Pb2HgSnTe4 (P4mm)

Pb2HgSnTe4 was modelled from Pb2CdSnTe4 (P4mm; itself made from PbTe by substitution) by replacing Cd by Hg.

How was it computed?
Structure relaxed by r2SCAN in our DFT code. Relaxed separately: the hybrid HSE06 (our DFT code) and PBEsol (our DFT code).

Computing times, on virtual CPUs of a shared AMD EPYC server
Method | k-points | One run
r2SCAN (our DFT code) | 9×9×3 | 1.9 min on 1 CPU
PBEsol (our DFT code) | 9×9×3 | 60 s on 1 CPU
TPSS (VASP) | 9×9×3 | not given
HSE06 (our DFT code) | 9×9×3 | 54 s on 12 CPUs
One run is the wall time to compute the 8-atom cell from scratch, at fixed geometry with those k-points, plus any analysis of its bands, orbitals and charges, which differs between methods.

A machine-learned potential finds that this structure, once disturbed, distorts and gains at least 15 meV per atom. HSE06 tends to make a metal's bands too wide and its moments too large, so a GGA is often nearer to measurement. The density of states is a broadened average over interpolated bands, and can be 20% or more from the value at the Fermi level itself.

What does the calculation predict?
Method | Formation energy (eV/atom) | Volume per atom (Å³) | Density of states at E_F (states/eV per atom) | Highest phonon at Γ (cm⁻¹)
r2SCAN | −0.309 | 32.60 | 0.27 | 109
HSE06 | −0.292 | 32.31 | 0.21 | n/a
PBEsol | −0.248 | 31.24 | 0.31 | 111

It has no band gap in r2SCAN. It has none in HSE06 either.

What is known of its stability?
At 0 K, r2SCAN finds it unstable, with imaginary vibration at the zone centre (down to 31i cm⁻¹), though local-orbital LDA in the program CP2K finds no imaginary vibration at the zone centre.

Where are the atoms?
{"space_group": "P4mm (No. 99)", "abc_angstrom": [4.511, 4.511, 12.813], "angles": [90, 90, 90], "sites": [["Hg", "1a", 0, 0, 0.25], ["Sn", "1b", 0.5, 0.5, 0.0052], ["Te", "1a", 0, 0, 0.0031], ["Te", "1b", 0.5, 0.5, 0.7551], ["Te", "1a", 0, 0, 0.4947], ["Te", "1b", 0.5, 0.5, 0.2461], ["Pb", "1a", 0, 0, 0.7489], ["Pb", "1b", 0.5, 0.5, 0.497]]}